Crystal record: Cu2ZnO3 (Immm)

This crystal was modelled from Mg2ZnO3 (Immm; itself made from MgO by substitution) by replacing Mg by Cu.

How was it computed?
We optimised the atoms and lattice with plane-wave PBE in VASP, keeping the symmetry.

Computing times, on virtual CPUs of a shared server
Method | k-points | One run
PBE (VASP) | 13×13×13 | 3.4 min on 4 CPUs
One run is the wall time to compute the 6-atom cell from scratch, at fixed geometry with those k-points, plus any analysis of its bands, orbitals and charges, which differs between methods.

A machine-learned potential finds that this structure, once disturbed, distorts and gains at least 96 meV per atom. The density of states is a broadened average over interpolated bands, and can be 20% or more from the value at the Fermi level itself.

What does the calculation predict?
Method | Formation energy (eV/atom) | Volume per atom (Å³) | Density of states at E_F (states/eV per atom)
PBE | −0.691 | 9.81 | 0.62

It has no band gap in PBE, and the states at the Fermi level are mainly Cu d and O p. The machine-learned potential MACE-MPA-0 has no result, as it relaxes the crystal to another structure.

Where are the atoms?
The crystal is orthorhombic (Immm). Its primitive cell in POSCAR format:
Cu2ZnO3
1.0
3.0246 0 0
0 4.2912 0
-1.5123 -2.1456 4.5334
O Cu Zn
3 2 1
Direct
0.3337 0.8337 0.6675
0 0.5 0
0.6663 0.1663 0.3325
0.3341 0.3341 0.6683
0.6659 0.6659 0.3317
0 0 0